Relaxed structures: CsBr

In CsBr, one Br atom in 16 was replaced by Se or Te. All runs used one cell of 32 atoms, in which the atoms and the lattice relaxed.

Se substituting for Br in CsBr (Pm-3m), 1 in 16, spin-polarized, relaxed in PBEsol (GPAW):
{"group": "Fm-3m", "cell": {"a": 16.995}, "sites": [["Br", "4a", 0, 0, 0], ["Br", "8c", 0.25, 0.25, 0.25], ["Br", "24d", 0, 0.25, 0.25], ["Br", "24e", 0, 0, 0.2502], ["Cs", "32f", 0.1251, 0.1251, 0.1251], ["Cs", "32f", 0.1253, 0.1253, 0.3747], ["Se", "4b", 0, 0, 0.5]]}

Te substituting for Br in CsBr (Pm-3m), 1 in 16, spin-polarized, relaxed in PBEsol (GPAW):
{"group": "Fm-3m", "cell": {"a": 17.07}, "sites": [["Br", "4a", 0, 0, 0], ["Br", "8c", 0.25, 0.25, 0.25], ["Br", "24d", 0, 0.25, 0.25], ["Br", "24e", 0, 0, 0.2494], ["Cs", "32f", 0.1245, 0.1245, 0.1245], ["Cs", "32f", 0.1277, 0.1277, 0.3723], ["Te", "4b", 0, 0, 0.5]]}
